Relaxed structures: H3S2

In H3S2, every S atom was replaced by Se or Te. Each began in the structure of H3S2, and the atoms and the lattice relaxed within its symmetry.

H3S2 (P1), relaxed in rev-vdW-DF2 (VASP) (doubtful):
10
Lattice="3.831 -0.427 0.8822 0.4843 5.5904 0.9864 1.7506 2.3223 7.6406" pbc="T T T"
S 1.012 0.602 0.835
H 4.286 4.896 2.783
H 3.765 1.954 2.958
H 1.938 2.218 3.639
S 3.161 2.727 3.919
H 2.776 5.544 5.345
S 1.497 5.089 5.477
H 4.126 6.917 6.965
H 2.297 3.477 7.318
S 4.652 5.989 7.82

H3S2 (P1), relaxed in r2SCAN+D3(BJ) (GPAW):
10
Lattice="3.7985 -0.4508 0.8364 0.4304 5.5007 0.9571 1.6441 2.2541 7.546" pbc="T T T"
S 1.031 0.589 0.865
H 4.228 4.774 2.748
H 3.698 1.931 2.887
H 1.843 2.134 3.433
S 3.022 2.647 3.829
H 2.635 5.435 5.236
S 1.375 4.974 5.414
H 3.972 6.764 6.855
H 2.209 3.378 7.258
S 4.529 5.856 7.695

H3S2 (P1), relaxed in HSE06+D3(BJ) (VASP):
10
Lattice="3.857 -0.4388 0.8688 0.4693 5.5974 0.9791 1.7254 2.3114 7.6484" pbc="T T T"
S 0.997 0.598 0.839
H 4.304 4.89 2.772
H 3.766 1.967 2.964
H 1.943 2.227 3.589
S 3.149 2.707 3.913
H 2.726 5.568 5.324
S 1.473 5.105 5.482
H 4.132 6.88 6.977
H 2.267 3.445 7.341
S 4.673 5.954 7.793

H3Se2 (P1), relaxed in r2SCAN+D3(BJ) (GPAW):
10
Lattice="4.0425 -0.3053 0.7608 0.5635 5.3463 1.1798 1.5516 2.4466 8.3445" pbc="T T T"
Se 1.275 0.539 1.065
H 2.302 2.806 2.923
H 4.77 4.608 3.154
H 4.041 1.718 3.326
Se 3.174 2.657 4.099
H 2.477 5.676 5.702
Se 5.378 4.544 6.932
H 3.664 6.747 7.76
H 2.226 3.594 8.191
Se 4.704 6.099 8.585

H3Se2 (P1), relaxed in HSE06+D3(BJ) (VASP):
10
Lattice="4.0818 -0.3264 0.7603 0.5447 5.345 1.1619 1.5503 2.4113 8.3486" pbc="T T T"
Se 1.265 0.527 1.051
H 2.315 2.748 2.919
H 4.781 4.587 3.136
H 4.068 1.703 3.347
Se 3.187 2.636 4.093
H 2.466 5.675 5.701
Se 5.415 4.518 6.923
H 3.7 6.702 7.732
H 2.213 3.543 8.193
Se 4.723 6.047 8.563

H3Te2 (P1), relaxed in r2SCAN+D3(BJ) (GPAW):
10
Lattice="4.3667 -0.9185 1.1729 0.2273 7.3296 0.5919 2.3902 2.4421 7.1836" pbc="T T T"
Te 1.228 0.541 0.972
H 2.445 2.34 2.727
H 4.562 3.437 2.651
H 4.338 6.349 3.212
Te 3.491 2.987 3.862
Te 1.674 5.916 4.886
H 3.232 6.145 5.441
H 4.864 8.128 5.976
H 2.855 3.872 6.961
Te 5.145 7.284 7.394
